Relaxed structures: KSbF6

A uniaxial stress strained KSbF6 along [001]. Positive strain is tensile. The atoms and the rest of the lattice relaxed, so that the only stress is the imposed one.

KSbF6 (Fm-3m), relaxed in LDA (GPAW):
{"group": "Fm-3m", "cell": {"a": 8.777}, "sites": [["F", "24e", 0, 0, 0.2136], ["K", "4b", 0, 0, 0.5], ["Sb", "4a", 0, 0, 0]]}

KSbF6 (Fm-3m), relaxed in r2SCAN (VASP):
{"group": "Fm-3m", "cell": {"a": 9.017}, "sites": [["F", "24e", 0, 0, 0.2101], ["K", "4b", 0, 0, 0.5], ["Sb", "4a", 0, 0, 0]]}

KSbF6 (Fm-3m), +0.5% uniaxial strain along [001], relaxed in PBEsol (VASP):
{"group": "I4/mmm", "cell": {"a": 6.396, "c": 9.094}, "sites": [["F", "4e", 0, 0, 0.2097], ["F", "8h", 0.2107, 0.2107, 0], ["K", "2b", 0, 0, 0.5], ["Sb", "2a", 0, 0, 0]]}

KSbF6 (Fm-3m), +0.5% uniaxial strain along [001], relaxed in LDA (GPAW):
{"group": "I4/mmm", "cell": {"a": 6.205, "c": 8.82}, "sites": [["F", "4e", 0, 0, 0.2126], ["F", "8h", 0.2136, 0.2136, 0], ["K", "2b", 0, 0, 0.5], ["Sb", "2a", 0, 0, 0]]}

KSbF6 (Fm-3m), +0.5% uniaxial strain along [001], relaxed in r2SCAN (VASP):
{"group": "I4/mmm", "cell": {"a": 6.375, "c": 9.062}, "sites": [["F", "4e", 0, 0, 0.2091], ["F", "8h", 0.2101, 0.2101, 0], ["K", "2b", 0, 0, 0.5], ["Sb", "2a", 0, 0, 0]]}

KSbF6 (Fm-3m), +1% uniaxial strain along [001], relaxed in PBEsol (VASP):
{"group": "I4/mmm", "cell": {"a": 6.394, "c": 9.139}, "sites": [["F", "4e", 0, 0, 0.2087], ["F", "8h", 0.2108, 0.2108, 0], ["K", "2b", 0, 0, 0.5], ["Sb", "2a", 0, 0, 0]]}

KSbF6 (Fm-3m), +1% uniaxial strain along [001], relaxed in LDA (GPAW):
{"group": "I4/mmm", "cell": {"a": 6.204, "c": 8.864}, "sites": [["F", "4e", 0, 0, 0.2117], ["F", "8h", 0.2137, 0.2137, 0], ["K", "2b", 0, 0, 0.5], ["Sb", "2a", 0, 0, 0]]}

KSbF6 (Fm-3m), +1% uniaxial strain along [001], relaxed in r2SCAN (VASP):
{"group": "I4/mmm", "cell": {"a": 6.373, "c": 9.107}, "sites": [["F", "4e", 0, 0, 0.2081], ["F", "8h", 0.2102, 0.2102, 0], ["K", "2b", 0, 0, 0.5], ["Sb", "2a", 0, 0, 0]]}

KSbF6 (Fm-3m), +1.5% uniaxial strain along [001], relaxed in PBEsol (VASP):
{"group": "I4/mmm", "cell": {"a": 6.392, "c": 9.185}, "sites": [["F", "4e", 0, 0, 0.2077], ["F", "8h", 0.2109, 0.2109, 0], ["K", "2b", 0, 0, 0.5], ["Sb", "2a", 0, 0, 0]]}

KSbF6 (Fm-3m), +1.5% uniaxial strain along [001], relaxed in r2SCAN (VASP):
{"group": "I4/mmm", "cell": {"a": 6.371, "c": 9.152}, "sites": [["F", "4e", 0, 0, 0.2072], ["F", "8h", 0.2103, 0.2103, 0], ["K", "2b", 0, 0, 0.5], ["Sb", "2a", 0, 0, 0]]}

KSbF6 (Fm-3m), +1.5% uniaxial strain along [001], other dimensions held, relaxed in PBEsol (VASP):
{"group": "I4/mmm", "cell": {"a": 6.399, "c": 9.185}, "sites": [["F", "4e", 0, 0, 0.2077], ["F", "8h", 0.2107, 0.2107, 0], ["K", "2b", 0, 0, 0.5], ["Sb", "2a", 0, 0, 0]]}

KSbF6 (Fm-3m), +1.5% uniaxial strain along [001], other dimensions held, relaxed in LDA (GPAW):
{"group": "I4/mmm", "cell": {"a": 6.206, "c": 8.908}, "sites": [["F", "4e", 0, 0, 0.2107], ["F", "8h", 0.2136, 0.2136, 0], ["K", "2b", 0, 0, 0.5], ["Sb", "2a", 0, 0, 0]]}

KSbF6 (Fm-3m), +1.5% uniaxial strain along [001], other dimensions held, relaxed in r2SCAN (VASP):
{"group": "I4/mmm", "cell": {"a": 6.376, "c": 9.152}, "sites": [["F", "4e", 0, 0, 0.2072], ["F", "8h", 0.2101, 0.2101, 0], ["K", "2b", 0, 0, 0.5], ["Sb", "2a", 0, 0, 0]]}
